Computed properties of C8H10INO (P-1)

C8H10INO was derived from C8H10BrNO (P-1) by replacing Br by I.

We optimised the atoms and lattice with plane-wave HSE06+D3 in VASP, keeping the symmetry. We then ran G0W0@r2SCAN (VASP) on the result.

Computing times, on virtual CPUs of a shared AMD EPYC server
Method | k-points | One run
HSE06+D3 (VASP) | 3×2×2 | not given
r2SCAN+D3(BJ) (our DFT code) | 5×3×3 | 2.5 min on 1 CPU
r2SCAN+D3(BJ)-ATM (our DFT code) | 5×3×3 | 74 s on 1 CPU
mTASK (VASP) | 5×3×3 | not given
DD-r2SCANH (our DFT code) | 3×2×2 | 1.8 min on 2 CPUs
G0W0@r2SCAN (VASP) | 2×1×1 | not given
evGW@r2SCAN (VASP) | 2×1×1 | not given
One run is the wall time to compute the 42-atom cell from scratch, at fixed geometry with those k-points, plus any analysis of its bands, orbitals and charges, which differs between methods. One run of DD-r2SCANH (our DFT code) leaves out the run for its permittivity. Semilocal runs correct the energies, forces and stresses of HSE06+D3 (VASP) for a coarse k-mesh, and a single run's time leaves them out.

The G0W0@r2SCAN gap is rough, as its basis and k-mesh aren't fully converged. Spin-orbit coupling is left out of the properties listed below, though the crystal holds I. HSE06+D3 (VASP): In tests on layered crystals, this functional mostly had a layer's own lattice within 1%, but put the layers 2 to 3% too far apart. The HSE06+D3 k-mesh is coarse, which can put its gap about 0.05 eV off.

Triclinic, P-1 (No. 2), with a = 5.094 Å, b = 9.293 Å, c = 9.974 Å, α = 103.1°, β = 91.9°, γ = 105.0°
H 2i (0.010, 0.091, 0.706), 2i (0.179, 0.797, 0.212), 2i (0.170, 0.835, 0.386), 2i (0.059, 0.453, 0.904), 2i (0.339, 0.215, 0.541), 2i (0.261, 0.562, 0.438), 2i (0.197, 0.332, 0.248), 2i (0.293, 0.064, 0.937), 2i (0.296, 0.106, 0.121), 2i (0.103, 0.187, 0.026)
C 2i (0.564, 0.424, 0.158), 2i (0.209, 0.450, 0.830), 2i (0.179, 0.322, 0.723), 2i (0.367, 0.316, 0.626), 2i (0.408, 0.558, 0.362), 2i (0.373, 0.429, 0.254), 2i (0.535, 0.286, 0.043), 2i (0.291, 0.152, 0.030)
N 2i (0.056, 0.811, 0.291)
O 2i (0.288, 0.717, 0.037)
I 2i (0.750, 0.112, 0.349)

At 0 K, rVV10 in our DFT code finds no imaginary vibration at the zone centre.

Method | Band gap (eV) | Volume per atom (Å³)
HSE06+D3 | 3.08 | 10.52
G0W0@r2SCAN | 4.82 | n/a

In HSE06+D3 the gap is indirect; the valence edge is mainly I p. evGW@r2SCAN tends to overestimate gaps. The self-consistent evGW@r2SCAN in the program VASP gives a band gap of 5.64 eV. rVV10 in our DFT code disagrees on the band gap, giving 1.84 eV. Local-orbital LDA in the program SIESTA disagrees on the band gap, giving 1.86 eV.